Relaxed structures: CrFe3

The crystal structure of CrFe3 was changed from R-3m to P4/mmm or P-6m2. The composition was held, and the atoms and the lattice relaxed within each structure's symmetry.

CrFe3 (R-3m), spin-polarized, relaxed in WC (GPAW):
{"group": "R-3m", "cell": {"a": 7.932, "c": 2.424}, "sites": [["Cr", "3a", 0, 0, 0], ["Fe", "9e", 0, 0.5, 0]]}

CrFe3 (R-3m), spin-polarized, relaxed in BLYP (SIESTA) (doubtful):
{"group": "R-3m", "cell": {"a": 8.13, "c": 2.492}, "sites": [["Cr", "3a", 0, 0, 0], ["Fe", "9e", 0, 0.5, 0]]}

CrFe3 (P4/mmm), spin-polarized, relaxed in PBEsol (Quantum ESPRESSO):
{"group": "P4/mmm", "cell": {"a": 2.789, "c": 5.623}, "sites": [["Cr", "1d", 0.5, 0.5, 0.5], ["Fe", "1c", 0.5, 0.5, 0], ["Fe", "2g", 0, 0, 0.2506]]}

CrFe3 (P4/mmm), spin-polarized, relaxed in WC (GPAW):
{"group": "P4/mmm", "cell": {"a": 2.803, "c": 5.63}, "sites": [["Cr", "1d", 0.5, 0.5, 0.5], ["Fe", "1c", 0.5, 0.5, 0], ["Fe", "2g", 0, 0, 0.2512]]}

CrFe3 (P4/mmm), spin-polarized, relaxed in BLYP (SIESTA) (doubtful):
{"group": "P4/mmm", "cell": {"a": 2.872, "c": 5.834}, "sites": [["Cr", "1d", 0.5, 0.5, 0.5], ["Fe", "1c", 0.5, 0.5, 0], ["Fe", "2g", 0, 0, 0.252]]}

CrFe3 (P-6m2), relaxed in WC (GPAW):
{"group": "P-6m2", "cell": {"a": 2.46, "c": 7.891}, "sites": [["Cr", "1e", "2/3", "1/3", 0], ["Fe", "1f", "2/3", "1/3", 0.5], ["Fe", "2h", "1/3", "2/3", 0.2561]]}

CrFe3 (P-6m2), relaxed in BLYP (SIESTA):
{"group": "P-6m2", "cell": {"a": 2.51, "c": 8.031}, "sites": [["Cr", "1e", "2/3", "1/3", 0], ["Fe", "1f", "2/3", "1/3", 0.5], ["Fe", "2h", "1/3", "2/3", 0.2562]]}
